Crystal record: LuSc2AlN4 (R3m)

This crystal was derived from YSc2AlN4 (R3m; itself made from ScN by substitution) by replacing Y by Lu.

Structure relaxed by r2SCAN in our DFT code. Also run on that structure: the hybrid HSE06 (our DFT code).

Computing times, on virtual CPUs of a shared AMD EPYC server
Method | k-points | One run
r2SCAN (our DFT code) | 12×12×12 | 2.6 min on 1 CPU
LAK (VASP) | 12×12×12 | not given
HSE06 (our DFT code) | 7×7×7 | 74 s on 4 CPUs
RS-DDH (our DFT code) | 7×7×7 | 46 s on 4 CPUs
One run is the wall time to compute the 8-atom cell from scratch, at fixed geometry with those k-points, plus any analysis of its bands, orbitals and charges, which differs between methods. One run of RS-DDH (our DFT code) leaves out the run for its permittivity.

For the thermal conductivity, force constants were fitted to randomly displaced supercells, with k-meshes of their own, for the phonons' Boltzmann equation with three-phonon, four-phonon and isotope scattering. The crystal is perfect, ordered and at its 0 K volume, and conduction and scattering by electrons are left out. With r2SCAN or PBEsol, half of about 90 measured crystals came within a fifth and nine in ten within a factor of 2, not counting the softest and most anharmonic, for which no value is given. Heat that tunnels between modes is added, by Wigner's formula. Where vibrations are sensitive to thermal motion, as here, PBEsol has typically come out a sixth too low. A random alloy can conduct several times less than an ordered one, and tens of times less if its masses differ widely. A learned potential lacks long-range dipole forces, and is typically 10 to 25% from DFT.

The crystal is trigonal (R3m). Its primitive cell in fractional coordinates:
a, b, c = 3.159, 3.159, 10.418 Å; α, β, γ = 98.72°, 98.72°, 60°
N 0.6181 0.6181 0.8542
N 0.8785 0.8785 0.6356
N 0.1273 0.1273 0.3818
N 0.3759 0.3759 0.1277
Al 0.2484 0.2484 0.7452
Sc 0.5031 0.5031 0.5093
Sc 0.7517 0.7517 0.2552
Lu 0.997 0.997 0.991

At 0 K, r2SCAN finds no imaginary vibration at the zone centre.

Band gap (eV): r2SCAN gives 0.53, HSE06 gives 1.18
Formation energy (eV/atom): r2SCAN gives −1.879
Volume per atom (Å³): r2SCAN gives 11.08
Mean lattice thermal conductivity at 300 K (W/(m K)): r2SCAN gives 8.09

In r2SCAN the gap is indirect; the valence edge is mainly N p; the conduction edge is mainly Sc d and Lu d. With a new fit of force constants to other supercells, with denser k-meshes, and a denser mesh of phonons, r2SCAN gives a mean lattice thermal conductivity at 300 K of 8.84 W/(m K). PBEsol in our DFT code disagrees on the band gap, giving 0.04 eV. Local-orbital rev-vdW-DF2 in the program CP2K disagrees on the band gap, giving 0.12 eV.